Magnetic moments of Hf4Fe2B (Fd-3m)

The starting structure is that of Nb4Ni2C (Fd-3m), with Ni replaced by Fe, C replaced by B, and Nb replaced by Hf.

VASP relaxed the atoms and the lattice in PBE, with PBE PAW potentials (B, Fe_pv, Hf_pv), a 520 eV cutoff, Gaussian smearing of 0.1 eV and 4×4×4 k-points along the computed cell's own vectors. The spins are collinear and spin–orbit coupling is left out, so no moment has an orbital part. An atom's moment is the part within a sphere round it, so the atoms' moments needn't add up to the cell's. In a test, such moments on V to Ni lay typically 0.2 to 0.4 μB from measured ordered moments. In a test, a search of spin orders like the one below ended with antiparallel spins for three in four known antiferromagnets, and with parallel ones for seven in eight ferromagnets.

Computing times, on virtual CPUs of a shared Intel Xeon server
Method | k-points | Work | Runs | Total CPU time
PBE (VASP) | 4×4×4 | 1 cell of 28 atoms, relaxed | 4 | 5.7 h
A total includes any relaxation, mostly from another method's geometry, and further runs for band edges, spin states, other properties or references, whose cells and meshes can differ.

The PBE formation energy is against the pure elements, each relaxed by the same method, and has no fitted corrections. In a test on known compounds, such values lay typically 0.05 eV per atom from measured enthalpies, and over 0.18 in one case of ten. It doesn't show whether the crystal is stable against other compounds.

The crystal is cubic (Fd-3m). Its 28-atom cell in fractional coordinates:
a, b, c = 8.708, 8.708, 8.708 Å; α, β, γ = 60°, 60°, 60°
B 0.125 0.625 0.125
B 0.625 0.125 0.125
B 0.125 0.125 0.625
B 0.125 0.125 0.125
Fe 0.8307 0.8307 0.8307
Fe 0.8307 0.8307 0.5078
Fe 0.5078 0.8307 0.8307
Fe 0.8307 0.5078 0.8307
Fe 0.4193 0.4193 0.4193
Fe 0.4193 0.4193 0.7422
Fe 0.4193 0.7422 0.4193
Fe 0.7422 0.4193 0.4193
Hf 0.4436 0.0564 0.0564
Hf 0.0564 0.4436 0.4436
Hf 0.0564 0.4436 0.0564
Hf 0.0564 0.0564 0.4436
Hf 0.4436 0.0564 0.4436
Hf 0.4436 0.4436 0.0564
Hf 0.1936 0.8064 0.1936
Hf 0.8064 0.1936 0.8064
Hf 0.8064 0.1936 0.1936
Hf 0.1936 0.1936 0.8064
Hf 0.1936 0.8064 0.8064
Hf 0.8064 0.8064 0.1936
Hf 0.625 0.625 0.625
Hf 0.625 0.625 0.125
Hf 0.125 0.625 0.625
Hf 0.625 0.125 0.625

Spin moments in μB, in the same order of atoms:
PBE: 0.05 0.05 0.05 0.05 1.46 1.46 1.46 1.46 1.46 1.46 1.46 1.46 −0.19 −0.19 −0.19 −0.19 −0.19 −0.19 −0.19 −0.19 −0.19 −0.19 −0.19 −0.19 −0.33 −0.33 −0.33 −0.33

Net spin moment of the 28-atom cell: PBE gives 6.84 μB
Formation energy: PBE gives −0.205 eV/atom
Volume: PBE gives 16.68 Å³ per atom

In PBE the state given has parallel spins, and no gap or one of under 0.1 eV. Its spins started with sizes of 3 μB on Fe. The crystal was first relaxed from a start with parallel spins, and two other patterns of signs were then tried at that geometry. The first state is the one given. The nearest other had antiparallel spins that cancel, and lay 46 meV per atom of Fe above it. An order that wasn't tried may lie lower. The relaxation kept the symmetry of the atoms and their starting spins. Any distortions of under 0.02 Å were then averaged out.